Sr2Zn3O5 (Immm)

The starting structure is a calculated one from the Open Quantum Materials Database.

Structure relaxed by HSE06 in our DFT code. Also run on that structure: PBEsol+U (VASP; U = 5 eV on Zn d). Relaxed separately: r2SCAN (our DFT code) and the machine-learned potential MACE-MPA-0.

Computing times, on virtual CPUs of a shared AMD EPYC server
Method | k-points | One run
HSE06 (our DFT code) | 7×7×7 | 73 s on 6 CPUs
r2SCAN (our DFT code) | 7×7×7 | 81 s on 1 CPU
PBEsol+U (VASP) | 7×7×7 | not given
r2SCAN+D3(BJ) (our DFT code) | 7×7×7 | 57 s on 1 CPU
HSE12s (our DFT code) | 5×5×5 | 63 s on 2 CPUs
MACE-MPA-0 | n/a | under 1 s on 1 CPU
One run is the wall time to compute the 10-atom cell from scratch, at fixed geometry with those k-points, plus any analysis of its bands, orbitals and charges, which differs between methods. Semilocal runs correct the energies, forces and stresses of HSE12s (our DFT code) for a coarse k-mesh, and a single run's time leaves them out.

Orthorhombic, Immm (No. 71), with a = 3.364 Å, b = 4.213 Å, c = 18.310 Å
O 2d (0, 1/2, 0), 4i (0, 0, 0.1060), 4j (0, 1/2, 0.2220)
Zn 2a (0, 0, 0), 4i (0, 0, 0.2147)
Sr 4i (0, 0, 0.3934)

Sr has 8 O at 2.58 to 2.70 Å.

Property | Method and value
Band gap (eV) | HSE06 gives 2.01, r2SCAN gives 0.99, PBEsol+U gives 0.96
Formation energy (eV/atom) | HSE06 gives −1.935, r2SCAN gives −2.103, MACE-MPA-0 gives −2.017
Volume per atom (Å³) | HSE06 gives 12.98, r2SCAN gives 12.91, MACE-MPA-0 gives 13.38
Bulk modulus (GPa) | MACE-MPA-0 gives 106
Harmonic-mean electron mass (m_e) | r2SCAN gives 0.324
Harmonic-mean hole mass (m_e) | r2SCAN gives 1.27
Shear modulus (GPa) | MACE-MPA-0 gives 52
Debye temperature from elasticity (K) | MACE-MPA-0 gives 426
Highest TO phonon at Γ (cm⁻¹) | MACE-MPA-0 gives 534

In HSE06 the gap is indirect.

At 0 K, PBEsol in our DFT code finds it unstable, with imaginary vibration at the zone centre (down to 65i cm⁻¹).